Relaxed structures: RuFe2Al3

Films of RuFe2Al3 with (110) faces were cut to different thicknesses. Each has the bulk's composition, and bare surfaces. The in-plane lattice was held at the bulk's, and all atoms relaxed.

The (110) surface of RuFe2Al3 (P4/mmm), 4.1 Å film, spin-polarized, relaxed in PBEsol:
12
Lattice="8.6173 0 0 0 4.111 0 0 0 15.0557" pbc="T T F"
Al 4.309 0 6.118
Al 1.386 0 6.319
Al 7.232 0 6.319
Ru 0 2.056 6.511
Fe 2.974 2.056 6.806
Fe 5.643 2.056 6.806
Fe 2.974 0 8.249
Fe 5.643 0 8.249
Ru 0 0 8.545
Al 1.386 2.056 8.736
Al 7.232 2.056 8.736
Al 4.309 2.056 8.938

The (110) surface of RuFe2Al3 (P4/mmm), 6.2 Å film, spin-polarized, relaxed in PBEsol:
18
Lattice="8.6173 0 0 0 4.111 0 0 0 17.1113" pbc="T T F"
Al 1.461 0 6.447
Al 4.309 0 6.378
Al 7.156 0 6.447
Ru 0 2.056 6.466
Fe 2.956 2.056 6.568
Fe 5.662 2.056 6.568
Ru 0 0 8.556
Fe 2.955 0 8.556
Fe 5.663 0 8.556
Al 1.436 2.056 8.556
Al 4.309 2.056 8.556
Al 7.182 2.056 8.556
Fe 2.956 2.056 10.544
Fe 5.662 2.056 10.544
Ru 0 2.056 10.646
Al 1.461 0 10.664
Al 4.309 0 10.733
Al 7.156 0 10.664

The (110) surface of RuFe2Al3 (P4/mmm), 8.2 Å film, spin-polarized, relaxed in PBEsol:
24
Lattice="8.6173 0 0 0 4.111 0 0 0 19.167" pbc="T T F"
Al 4.309 0 6.213
Al 1.437 0 6.321
Al 7.18 0 6.321
Ru 0 2.056 6.459
Fe 2.98 2.056 6.707
Fe 5.637 2.056 6.707
Fe 2.925 0 8.331
Fe 5.693 0 8.331
Ru 0 0 8.495
Al 1.437 2.056 8.622
Al 7.18 2.056 8.622
Al 4.309 2.056 8.751
Al 4.309 0 10.416
Al 1.437 0 10.545
Al 7.18 0 10.545
Ru 0 2.056 10.672
Fe 2.925 2.056 10.836
Fe 5.693 2.056 10.836
Fe 2.98 0 12.46
Fe 5.637 0 12.46
Ru 0 0 12.708
Al 1.437 2.056 12.846
Al 7.18 2.056 12.846
Al 4.309 2.056 12.954
